Relaxed structures: MgSe

The crystal structure of MgSe was changed from rocksalt to zinc blende, NiAs type or wurtzite. The composition was held, and the atoms and the lattice relaxed within each structure's symmetry.

MgSe (P63/mmc), relaxed in rSCAN (VASP):
{"group": "P6_3/mmc", "cell": {"a": 3.839, "c": 6.396}, "sites": [["Mg", "2a", 0, 0, 0], ["Se", "2c", "1/3", "2/3", 0.25]]}
